Relaxed structures: TiFe2Sn

Shear strain was applied to TiFe2Sn between [001] and [110]. The strain is the decrease of the right angle between them, in hundredths of a radian. Only the atoms relaxed in the strained cells.

TiFe2Sn (Fm-3m), +1.12% shear strain between [001] and [110], relaxed in PBE (VASP):
{"group": "C2/m", "cell": {"a": 7.352, "b": 4.267, "c": 4.268, "beta": 124.84}, "sites": [["Fe", "4i", 0.25, 0, 0.751], ["Sn", "2d", 0, 0.5, 0.5], ["Ti", "2a", 0, 0, 0]]}

TiFe2Sn (Fm-3m), +2.25% shear strain between [001] and [110], relaxed in PBE (VASP):
{"group": "C2/m", "cell": {"a": 7.313, "b": 4.267, "c": 4.268, "beta": 124.4}, "sites": [["Fe", "4i", 0.25, 0, 0.752], ["Sn", "2d", 0, 0.5, 0.5], ["Ti", "2a", 0, 0, 0]]}

TiFe2Sn (Fm-3m), +3.38% shear strain between [001] and [110], relaxed in PBE (VASP):
{"group": "C2/m", "cell": {"a": 7.274, "b": 4.267, "c": 4.268, "beta": 123.97}, "sites": [["Fe", "4i", 0.25, 0, 0.753], ["Sn", "2d", 0, 0.5, 0.5], ["Ti", "2a", 0, 0, 0]]}
